Relaxed structures: Ba2ZrTiO6

Biaxial strain was applied to Ba2ZrTiO6 in the (001) plane. Positive strain is tensile. The atoms and the rest of the lattice relaxed, so that the only stress is the imposed one.

Ba2ZrTiO6 (Pmm2), +1% biaxial strain in the (001) plane, relaxed in PBE (GPAW):
{"group": "Pmm2", "cell": {"a": 4.18, "b": 8.268, "c": 4.183}, "sites": [["Ba", "2g", 0, 0.2412, 0.0074], ["O", "1a", 0, 0, 0.4915], ["O", "1b", 0, 0.5, 0.4934], ["O", "1c", 0.5, 0, 0.9666], ["O", "1d", 0.5, 0.5, 0.9938], ["O", "2h", 0.5, 0.2394, 0.4851], ["Ti", "1c", 0.5, 0, 0.5315], ["Zr", "1d", 0.5, 0.5, 0.4979]]}

Ba2ZrTiO6 (Pmm2), +2% biaxial strain in the (001) plane, relaxed in PBE (GPAW):
{"group": "Pmm2", "cell": {"a": 4.221, "b": 8.35, "c": 4.154}, "sites": [["Ba", "2g", 0, 0.2592, 0.0065], ["O", "1a", 0, 0, 0.4939], ["O", "1b", 0, 0.5, 0.4916], ["O", "1c", 0.5, 0, 0.9941], ["O", "1d", 0.5, 0.5, 0.9679], ["O", "2h", 0.5, 0.2607, 0.4862], ["Ti", "1d", 0.5, 0.5, 0.53], ["Zr", "1c", 0.5, 0, 0.497]]}

Ba2ZrTiO6 (Pmm2), +3% biaxial strain in the (001) plane, relaxed in PBE (GPAW):
{"group": "Pmm2", "cell": {"a": 4.263, "b": 8.432, "c": 4.126}, "sites": [["Ba", "2g", 0, 0.2597, 0.006], ["O", "1a", 0, 0, 0.4938], ["O", "1b", 0, 0.5, 0.4916], ["O", "1c", 0.5, 0, 0.9941], ["O", "1d", 0.5, 0.5, 0.9691], ["O", "2h", 0.5, 0.2609, 0.487], ["Ti", "1d", 0.5, 0.5, 0.5286], ["Zr", "1c", 0.5, 0, 0.4965]]}

Ba2ZrTiO6 (Pmm2), +3% biaxial strain in the (001) plane, other dimensions held, relaxed in PBE (GPAW):
{"group": "Pmm2", "cell": {"a": 4.263, "b": 8.432, "c": 4.215}, "sites": [["Ba", "2g", 0, 0.2592, 0.0105], ["O", "1a", 0, 0, 0.4921], ["O", "1b", 0, 0.5, 0.4903], ["O", "1c", 0.5, 0, 0.993], ["O", "1d", 0.5, 0.5, 0.9612], ["O", "2h", 0.5, 0.2607, 0.4851], ["Ti", "1d", 0.5, 0.5, 0.5336], ["Zr", "1c", 0.5, 0, 0.4984]]}
